Relaxed structures: WMoSi4

In WMoSi4, one W atom in 4 was replaced by V, Mn or Nb. All runs used one cell of 24 atoms, in which the atoms and the lattice relaxed.

V substituting for W in WMoSi4 (P4/mmm), 1 in 4, relaxed in PBE (VASP):
{"group": "I4/mmm", "cell": {"a": 6.424, "c": 15.742}, "sites": [["Mo", "8f", 0.25, 0.25, 0.25], ["Si", "4e", 0, 0, 0.1669], ["Si", "4e", 0, 0, 0.3343], ["Si", "8g", 0, 0.5, 0.1675], ["Si", "16m", 0.2469, 0.2469, 0.4178], ["V", "2b", 0, 0, 0.5], ["W", "2a", 0, 0, 0], ["W", "4c", 0, 0.5, 0]]}

Mn substituting for W in WMoSi4 (P4/mmm), 1 in 4, spin-polarized, relaxed in PBE (VASP):
{"group": "I4/mmm", "cell": {"a": 6.416, "c": 15.66}, "sites": [["Mn", "2b", 0, 0, 0.5], ["Mo", "8f", 0.25, 0.25, 0.25], ["Si", "4e", 0, 0, 0.167], ["Si", "4e", 0, 0, 0.3333], ["Si", "8g", 0, 0.5, 0.1672], ["Si", "16m", 0.2464, 0.2464, 0.4181], ["W", "2a", 0, 0, 0], ["W", "4c", 0, 0.5, 0]]}

Nb substituting for W in WMoSi4 (P4/mmm), 1 in 4, relaxed in PBE (VASP):
{"group": "I4/mmm", "cell": {"a": 6.459, "c": 15.834}, "sites": [["Mo", "8f", 0.25, 0.25, 0.25], ["Nb", "2b", 0, 0, 0.5], ["Si", "4e", 0, 0, 0.1679], ["Si", "4e", 0, 0, 0.3323], ["Si", "8g", 0, 0.5, 0.1678], ["Si", "16m", 0.2488, 0.2488, 0.0833], ["W", "2a", 0, 0, 0], ["W", "4c", 0, 0.5, 0]]}
